Tetragonal Sr2CdFeO4 from first principles

The starting structure is that of SrFeO2 (P4/mmm), with 1/2 of the Fe replaced by Cd in one ordered arrangement.

Structure relaxed by PBE in the program Quantum ESPRESSO. Also run on that structure: r2SCAN (VASP), LDA (VASP) and all-electron LDA (VWN) (FLEUR).

Computing times, on virtual CPUs of a shared server
Method | k-points | One run
PBE (Quantum ESPRESSO) | 9×9×9 | 2 min on 8 CPUs
LDA (VASP) | 9×9×9 | not given
r2SCAN (VASP) | 9×9×9 | not given
One run is the wall time to compute the 8-atom cell from scratch, at fixed geometry with those k-points, plus any analysis of its bands, orbitals and charges, which differs between methods.

The density of states is a broadened average over interpolated bands, and can be 20% or more from the value at the Fermi level itself. The orbitals' densities at the program's own Fermi level add up to more than the PBE density of states. Two such values in three are over 10% too low, and some by half. PBE often misses the gap of magnetic compounds like this one. The spins were started parallel.

data_Sr2CdFeO4
_symmetry_space_group_name_H-M 'I4/mmm'
_symmetry_Int_Tables_number 139
_cell_length_a 5.914
_cell_length_b 5.914
_cell_length_c 6.831
_cell_angle_alpha 90
_cell_angle_beta 90
_cell_angle_gamma 90
loop_
_atom_site_label
_atom_site_fract_x
_atom_site_fract_y
_atom_site_fract_z
O1 0.2281 0.2281 0
Fe1 0 0 0
Sr1 0 0.5 0.25
Cd1 0 0 0.5

Formation energy (eV/atom): PBE gives −1.865
Spin moment per atom (μB): PBE gives 0.44, r2SCAN gives 0.48, LDA gives 0.38, LDA (VWN) gives 0.39
Volume per atom (Å³): PBE gives 14.93
Density of states within 0.4 eV of E_F (states/eV per atom): PBE gives 0.32, r2SCAN gives 0.12, LDA gives 0.41, LDA (VWN) gives 0.39

It has no band gap in PBE.